Crystal record: Ca2Cl2BrI (R3m)

This crystal was modelled from Ba2Cl2BrI (R3m; itself made from BaClBr by substitution) by replacing Ba by Ca.

Method
ABINIT relaxed the cell in PBE, with SPMS norm-conserving pseudopotentials, a 18 Ha cutoff and 0.02 eV Gaussian smearing. That geometry also served for the hybrid PBE0 (VASP). A copy was also relaxed with the machine-learned potential PET-OMat-S+D3(BJ).

Computing times, on virtual CPUs of a shared server
Method | k-points | One run
PBE (ABINIT) | 6×6×6 | 5.8 min on 6 CPUs
PBE0 (VASP) | 3×3×3 | not given
PET-OMat-S+D3(BJ) | n/a | under 1 s on 1 CPU
One run is the wall time to compute the 6-atom cell from scratch, at fixed geometry with those k-points, plus any analysis of its bands, orbitals and charges, which differs between methods.

The cell's proportions changed by 65% as it relaxed. Spin-orbit coupling is left out of the properties listed below, though the crystal holds I. The formation energy's elemental references include the Br2 molecule and the I2 molecule.

Structure
data_Ca2Cl2BrI
_symmetry_space_group_name_H-M 'R3m'
_symmetry_Int_Tables_number 160
_cell_length_a 4.276
_cell_length_b 4.276
_cell_length_c 41.566
_cell_angle_alpha 90
_cell_angle_beta 90
_cell_angle_gamma 120
loop_
_atom_site_label
_atom_site_fract_x
_atom_site_fract_y
_atom_site_fract_z
Cl1 0 0 0.739
Cl2 0 0 0.2472
Br1 0 0 0.0029
I1 0 0 0.5036
Ca1 0 0 0.3744
Ca2 0 0 0.8829

Properties
Method | Band gap (eV) | Formation energy (eV/atom) | Volume per atom (Å³) | Bulk modulus (GPa)
PBE | 3.87 | −2.203 | 36.56 | n/a
PBE0 | 5.71 | n/a | n/a | n/a
PET-OMat-S+D3(BJ) | n/a | −2.411 | 31.21 | 17

In PBE the gap is indirect; the valence edge is mainly I p; the conduction edge is mainly Ca d.

Stability
At 0 K, local-orbital WC in the program SIESTA finds no imaginary vibration at the zone centre.